Relaxed structures: HfSnGe2O8

In HfSnGe2O8, every Sn atom was replaced by Si, Ti or Pb. Each began in the structure of HfSnGe2O8, and the atoms and the lattice relaxed within its symmetry.

HfSnGe2O8 (Pmmm), relaxed in PBEsol:
{"group": "Pmmm", "cell": {"a": 3.05, "b": 6.485, "c": 6.604}, "sites": [["Ge", "1a", 0, 0, 0], ["Ge", "1g", 0, 0.5, 0.5], ["Hf", "1f", 0.5, 0.5, 0], ["O", "2m", 0, 0.2905, 0], ["O", "2n", 0, 0.2081, 0.5], ["O", "2s", 0.5, 0, 0.1838], ["O", "2t", 0.5, 0.5, 0.3165], ["Sn", "1d", 0.5, 0, 0.5]]}

HfSnGe2O8 (Pmmm), relaxed in r2SCAN+rVV10:
{"group": "Pmmm", "cell": {"a": 3.041, "b": 6.448, "c": 6.575}, "sites": [["Ge", "1a", 0, 0, 0], ["Ge", "1g", 0, 0.5, 0.5], ["Hf", "1f", 0.5, 0.5, 0], ["O", "2m", 0, 0.2889, 0], ["O", "2n", 0, 0.2087, 0.5], ["O", "2s", 0.5, 0, 0.1842], ["O", "2t", 0.5, 0.5, 0.3169], ["Sn", "1d", 0.5, 0, 0.5]]}

HfSiGe2O8 (Pmmm), relaxed in r2SCAN:
{"group": "Pmmm", "cell": {"a": 2.906, "b": 6.376, "c": 6.386}, "sites": [["Ge", "1a", 0, 0, 0], ["Ge", "1g", 0, 0.5, 0.5], ["Hf", "1f", 0.5, 0.5, 0], ["O", "2m", 0, 0.2857, 0], ["O", "2n", 0, 0.1827, 0.5], ["O", "2s", 0.5, 0, 0.2025], ["O", "2t", 0.5, 0.5, 0.3179], ["Si", "1d", 0.5, 0, 0.5]]}

HfSiGe2O8 (Pmmm), relaxed in r2SCAN+rVV10:
{"group": "Pmmm", "cell": {"a": 2.904, "b": 6.357, "c": 6.368}, "sites": [["Ge", "1a", 0, 0, 0], ["Ge", "1g", 0, 0.5, 0.5], ["Hf", "1f", 0.5, 0.5, 0], ["O", "2m", 0, 0.2855, 0], ["O", "2n", 0, 0.1832, 0.5], ["O", "2s", 0.5, 0, 0.2029], ["O", "2t", 0.5, 0.5, 0.3177], ["Si", "1d", 0.5, 0, 0.5]]}

HfTiGe2O8 (Pmmm), relaxed in r2SCAN:
{"group": "Pmmm", "cell": {"a": 2.972, "b": 6.453, "c": 6.535}, "sites": [["Ge", "1a", 0, 0, 0], ["Ge", "1g", 0, 0.5, 0.5], ["Hf", "1f", 0.5, 0.5, 0], ["O", "2m", 0, 0.2877, 0], ["O", "2n", 0, 0.199, 0.5], ["O", "2s", 0.5, 0, 0.1908], ["O", "2t", 0.5, 0.5, 0.3172], ["Ti", "1d", 0.5, 0, 0.5]]}

HfTiGe2O8 (Pmmm), relaxed in PBEsol:
{"group": "Pmmm", "cell": {"a": 2.97, "b": 6.472, "c": 6.541}, "sites": [["Ge", "1a", 0, 0, 0], ["Ge", "1g", 0, 0.5, 0.5], ["Hf", "1f", 0.5, 0.5, 0], ["O", "2m", 0, 0.2887, 0], ["O", "2n", 0, 0.1977, 0.5], ["O", "2s", 0.5, 0, 0.1916], ["O", "2t", 0.5, 0.5, 0.3165], ["Ti", "1d", 0.5, 0, 0.5]]}

HfTiGe2O8 (Pmmm), relaxed in r2SCAN+rVV10:
{"group": "Pmmm", "cell": {"a": 2.969, "b": 6.436, "c": 6.517}, "sites": [["Ge", "1a", 0, 0, 0], ["Ge", "1g", 0, 0.5, 0.5], ["Hf", "1f", 0.5, 0.5, 0], ["O", "2m", 0, 0.2874, 0], ["O", "2n", 0, 0.1993, 0.5], ["O", "2s", 0.5, 0, 0.1911], ["O", "2t", 0.5, 0.5, 0.317], ["Ti", "1d", 0.5, 0, 0.5]]}

HfPbGe2O8 (Pmmm), relaxed in PBEsol:
{"group": "Pmmm", "cell": {"a": 3.088, "b": 6.573, "c": 6.695}, "sites": [["Ge", "1a", 0, 0, 0], ["Ge", "1g", 0, 0.5, 0.5], ["Hf", "1f", 0.5, 0.5, 0], ["O", "2m", 0, 0.2918, 0], ["O", "2n", 0, 0.2181, 0.5], ["O", "2s", 0.5, 0, 0.1768], ["O", "2t", 0.5, 0.5, 0.3158], ["Pb", "1d", 0.5, 0, 0.5]]}

HfPbGe2O8 (Pmmm), relaxed in r2SCAN+rVV10:
{"group": "Pmmm", "cell": {"a": 3.08, "b": 6.532, "c": 6.663}, "sites": [["Ge", "1a", 0, 0, 0], ["Ge", "1g", 0, 0.5, 0.5], ["Hf", "1f", 0.5, 0.5, 0], ["O", "2m", 0, 0.29, 0], ["O", "2n", 0, 0.2187, 0.5], ["O", "2s", 0.5, 0, 0.1772], ["O", "2t", 0.5, 0.5, 0.3162], ["Pb", "1d", 0.5, 0, 0.5]]}

HfPbGe2O8 (Pmmm), held on the lattice of HfSnGe2O8, relaxed in r2SCAN:
{"group": "Pmmm", "cell": {"a": 3.045, "b": 6.465, "c": 6.594}, "sites": [["Ge", "1a", 0, 0, 0], ["Ge", "1g", 0, 0.5, 0.5], ["Hf", "1f", 0.5, 0.5, 0], ["O", "2m", 0, 0.2889, 0], ["O", "2n", 0, 0.2192, 0.5], ["O", "2s", 0.5, 0, 0.1779], ["O", "2t", 0.5, 0.5, 0.3159], ["Pb", "1d", 0.5, 0, 0.5]]}

HfPbGe2O8 (Pmmm), held on the lattice of HfSnGe2O8, relaxed in PBEsol:
{"group": "Pmmm", "cell": {"a": 3.05, "b": 6.485, "c": 6.604}, "sites": [["Ge", "1a", 0, 0, 0], ["Ge", "1g", 0, 0.5, 0.5], ["Hf", "1f", 0.5, 0.5, 0], ["O", "2m", 0, 0.2902, 0], ["O", "2n", 0, 0.2188, 0.5], ["O", "2s", 0.5, 0, 0.1777], ["O", "2t", 0.5, 0.5, 0.3154], ["Pb", "1d", 0.5, 0, 0.5]]}

HfPbGe2O8 (Pmmm), held on the lattice of HfSnGe2O8, relaxed in r2SCAN+rVV10:
{"group": "Pmmm", "cell": {"a": 3.041, "b": 6.448, "c": 6.575}, "sites": [["Ge", "1a", 0, 0, 0], ["Ge", "1g", 0, 0.5, 0.5], ["Hf", "1f", 0.5, 0.5, 0], ["O", "2m", 0, 0.2887, 0], ["O", "2n", 0, 0.2193, 0.5], ["O", "2s", 0.5, 0, 0.1781], ["O", "2t", 0.5, 0.5, 0.3158], ["Pb", "1d", 0.5, 0, 0.5]]}
